Relaxed structures: BN

The crystal structure of BN was changed from P63/mmc to zinc blende, P-6m2, Fmm2 or wurtzite. The composition was held, and the atoms and the lattice relaxed within each structure's symmetry.

BN (F-43m), relaxed in r2SCAN+rVV10:
{"group": "F-43m", "cell": {"a": 3.607}, "sites": [["B", "4a", 0, 0, 0], ["N", "4c", 0.25, 0.25, 0.25]]}

BN (F-43m), relaxed in rVV10:
{"group": "F-43m", "cell": {"a": 3.638}, "sites": [["B", "4a", 0, 0, 0], ["N", "4c", 0.25, 0.25, 0.25]]}

BN (P63mc), relaxed in r2SCAN+rVV10:
{"group": "P6_3mc", "cell": {"a": 2.542, "c": 4.205}, "sites": [["B", "2b", "1/3", "2/3", 0.9999], ["N", "2b", "1/3", "2/3", 0.3745]]}
